Relaxed structures: NbCoSe2

Biaxial strain was applied to NbCoSe2 in the (001) plane. Positive strain is tensile. The atoms and the rest of the lattice relaxed, so that the only stress is the imposed one.

NbCoSe2 (P-4m2), spin-polarized, relaxed in rVV10 (VASP):
{"group": "P-4m2", "cell": {"a": 3.781, "c": 6.041}, "sites": [["Co", "1a", 0, 0, 0], ["Nb", "1b", 0.5, 0.5, 0], ["Se", "2g", 0, 0.5, 0.2828]]}

NbCoSe2 (P-4m2), spin-polarized, relaxed in LDA (our DFT code):
{"group": "P-4m2", "cell": {"a": 3.668, "c": 5.842}, "sites": [["Co", "1a", 0, 0, 0], ["Nb", "1b", 0.5, 0.5, 0], ["Se", "2g", 0, 0.5, 0.2845]]}

NbCoSe2 (P-4m2), spin-polarized, relaxed in r2SCAN+rVV10 (our DFT code):
{"group": "P-4m2", "cell": {"a": 3.765, "c": 5.986}, "sites": [["Co", "1a", 0, 0, 0], ["Nb", "1b", 0.5, 0.5, 0], ["Se", "2g", 0, 0.5, 0.2774]]}

NbCoSe2 (P-4m2), spin-polarized, relaxed in vdW-DF-cx (SIESTA):
{"group": "P-4m2", "cell": {"a": 3.682, "c": 5.981}, "sites": [["Co", "1a", 0, 0, 0], ["Nb", "1b", 0.5, 0.5, 0], ["Se", "2g", 0, 0.5, 0.289]]}

NbCoSe2 (P-4m2), +1.2% biaxial strain in the (001) plane, spin-polarized, relaxed in rVV10 (VASP):
{"group": "P-4m2", "cell": {"a": 3.826, "c": 5.976}, "sites": [["Co", "1a", 0, 0, 0], ["Nb", "1b", 0.5, 0.5, 0], ["Se", "2g", 0, 0.5, 0.2817]]}

NbCoSe2 (P-4m2), +1.2% biaxial strain in the (001) plane, spin-polarized, relaxed in LDA (our DFT code):
{"group": "P-4m2", "cell": {"a": 3.712, "c": 5.792}, "sites": [["Co", "1a", 0, 0, 0], ["Nb", "1b", 0.5, 0.5, 0], ["Se", "2g", 0, 0.5, 0.2825]]}

NbCoSe2 (P-4m2), +1.2% biaxial strain in the (001) plane, spin-polarized, relaxed in r2SCAN+rVV10 (our DFT code):
{"group": "P-4m2", "cell": {"a": 3.81, "c": 5.925}, "sites": [["Co", "1a", 0, 0, 0], ["Nb", "1b", 0.5, 0.5, 0], ["Se", "2g", 0, 0.5, 0.2764]]}

NbCoSe2 (P-4m2), +1.2% biaxial strain in the (001) plane, spin-polarized, relaxed in vdW-DF-cx (SIESTA):
{"group": "P-4m2", "cell": {"a": 3.726, "c": 5.935}, "sites": [["Co", "1a", 0, 0, 0], ["Nb", "1b", 0.5, 0.5, 0], ["Se", "2g", 0, 0.5, 0.2871]]}

NbCoSe2 (P-4m2), +2.4% biaxial strain in the (001) plane, spin-polarized, relaxed in rVV10 (VASP):
{"group": "P-4m2", "cell": {"a": 3.872, "c": 5.911}, "sites": [["Co", "1a", 0, 0, 0], ["Nb", "1b", 0.5, 0.5, 0], ["Se", "2g", 0, 0.5, 0.2805]]}

NbCoSe2 (P-4m2), +2.4% biaxial strain in the (001) plane, spin-polarized, relaxed in LDA (our DFT code):
{"group": "P-4m2", "cell": {"a": 3.756, "c": 5.74}, "sites": [["Co", "1a", 0, 0, 0], ["Nb", "1b", 0.5, 0.5, 0], ["Se", "2g", 0, 0.5, 0.2806]]}

NbCoSe2 (P-4m2), +2.4% biaxial strain in the (001) plane, spin-polarized, relaxed in r2SCAN+rVV10 (our DFT code):
{"group": "P-4m2", "cell": {"a": 3.855, "c": 5.862}, "sites": [["Co", "1a", 0, 0, 0], ["Nb", "1b", 0.5, 0.5, 0], ["Se", "2g", 0, 0.5, 0.2755]]}

NbCoSe2 (P-4m2), +2.4% biaxial strain in the (001) plane, spin-polarized, relaxed in vdW-DF-cx (SIESTA):
{"group": "P-4m2", "cell": {"a": 3.77, "c": 5.876}, "sites": [["Co", "1a", 0, 0, 0], ["Nb", "1b", 0.5, 0.5, 0], ["Se", "2g", 0, 0.5, 0.2859]]}

NbCoSe2 (P-4m2), +3.6% biaxial strain in the (001) plane, spin-polarized, relaxed in rVV10 (VASP):
{"group": "P-4m2", "cell": {"a": 3.917, "c": 5.841}, "sites": [["Co", "1a", 0, 0, 0], ["Nb", "1b", 0.5, 0.5, 0], ["Se", "2g", 0, 0.5, 0.2794]]}

NbCoSe2 (P-4m2), +3.6% biaxial strain in the (001) plane, spin-polarized, relaxed in LDA (our DFT code):
{"group": "P-4m2", "cell": {"a": 3.8, "c": 5.681}, "sites": [["Co", "1a", 0, 0, 0], ["Nb", "1b", 0.5, 0.5, 0], ["Se", "2g", 0, 0.5, 0.2787]]}

NbCoSe2 (P-4m2), +3.6% biaxial strain in the (001) plane, spin-polarized, relaxed in r2SCAN+rVV10 (our DFT code):
{"group": "P-4m2", "cell": {"a": 3.9, "c": 5.794}, "sites": [["Co", "1a", 0, 0, 0], ["Nb", "1b", 0.5, 0.5, 0], ["Se", "2g", 0, 0.5, 0.2746]]}

NbCoSe2 (P-4m2), +3.6% biaxial strain in the (001) plane, spin-polarized, relaxed in vdW-DF-cx (SIESTA):
{"group": "P-4m2", "cell": {"a": 3.814, "c": 5.813}, "sites": [["Co", "1a", 0, 0, 0], ["Nb", "1b", 0.5, 0.5, 0], ["Se", "2g", 0, 0.5, 0.2847]]}

NbCoSe2 (P-4m2), +3.6% biaxial strain in the (001) plane, other dimensions held, spin-polarized, relaxed in rVV10 (VASP):
{"group": "P-4m2", "cell": {"a": 3.917, "c": 6.039}, "sites": [["Co", "1a", 0, 0, 0], ["Nb", "1b", 0.5, 0.5, 0], ["Se", "2g", 0, 0.5, 0.2715]]}

NbCoSe2 (P-4m2), +3.6% biaxial strain in the (001) plane, other dimensions held, spin-polarized, relaxed in LDA (our DFT code):
{"group": "P-4m2", "cell": {"a": 3.8, "c": 5.847}, "sites": [["Co", "1a", 0, 0, 0], ["Nb", "1b", 0.5, 0.5, 0], ["Se", "2g", 0, 0.5, 0.2714]]}

NbCoSe2 (P-4m2), +3.6% biaxial strain in the (001) plane, other dimensions held, spin-polarized, relaxed in r2SCAN+rVV10 (our DFT code):
{"group": "P-4m2", "cell": {"a": 3.9, "c": 5.986}, "sites": [["Co", "1a", 0, 0, 0], ["Nb", "1b", 0.5, 0.5, 0], ["Se", "2g", 0, 0.5, 0.2669]]}

NbCoSe2 (P-4m2), +3.6% biaxial strain in the (001) plane, other dimensions held, spin-polarized, relaxed in vdW-DF-cx (SIESTA):
{"group": "P-4m2", "cell": {"a": 3.814, "c": 5.988}, "sites": [["Co", "1a", 0, 0, 0], ["Nb", "1b", 0.5, 0.5, 0], ["Se", "2g", 0, 0.5, 0.2773]]}
